Crystal record: RuW3Ni2Ag2Al8 (Fmmm)

This crystal was derived from Ru2NiCuAl4 (Pmmm; itself made from AlCu by substitution) by replacing 75% of the Ru by W in an ordered pattern, then replacing Cu by Ag.

Method
We optimised the atoms and lattice with plane-wave r2SCAN, keeping the symmetry. For comparison we relaxed it with the hybrid HSE06, PBEsol and the machine-learned potential MACE-MPA-0.

Computing times, on virtual CPUs of a shared AMD EPYC server
Method | k-points | One run
r2SCAN | 6×6×6 | 2.1 min on 1 CPU
PBEsol | 6×6×6 | 88 s on 1 CPU
r2SCAN+rVV10 | 6×6×6 | 69 s on 1 CPU
HSE06 | 6×6×6 | 64 s on 8 CPUs
MACE-MPA-0 | n/a | under 1 s on 1 CPU
One run is the wall time to compute the 16-atom cell from scratch, at fixed geometry with those k-points, plus any analysis of its bands, orbitals and charges, which differs between methods.

The properties listed below are for a state with no moment on Ni. HSE06 tends to make a metal's bands too wide and its moments too large, so a GGA is often nearer to measurement. The density of states is a broadened average over interpolated bands, and can be 20% or more from the value at the Fermi level itself.

Structure
The crystal is orthorhombic, Fmmm (No. 69), with a = 6.644 Å, b = 11.630 Å, c = 11.876 Å. Its sites are Al 32p (0.275, 0.1316, 0.1251); Ni 8c (0, 1/4, 1/4); Ag 8i (0, 0, 0.2415); W 8h (0, 0.2276, 0), 4a (0, 0, 0); Ru 4b (0, 0, 1/2).

Stability
At 0 K, PBEsol finds no imaginary vibration at the zone centre.

Properties
Property | r2SCAN | HSE06 | PBEsol | MACE-MPA-0
Formation energy (eV/atom) | −0.164 | −0.184 | −0.169 | −0.166
Volume per atom (Å³) | 14.34 | 14.37 | 14.22 | 14.46
Bulk modulus (GPa) | 166 | 161 | 166 | 165
Density of states within 0.4 eV of E_F (states/eV per atom) | 0.42 | 0.32 | 0.44 | n/a
Shear modulus (GPa) | 73 | 73 | 69 | 55
Debye temperature from elasticity (K) | 397 | 396 | 387 | 348
Highest phonon at Γ (cm⁻¹) | n/a | n/a | 378 | 332

It has no band gap in r2SCAN. It has none in HSE06 either.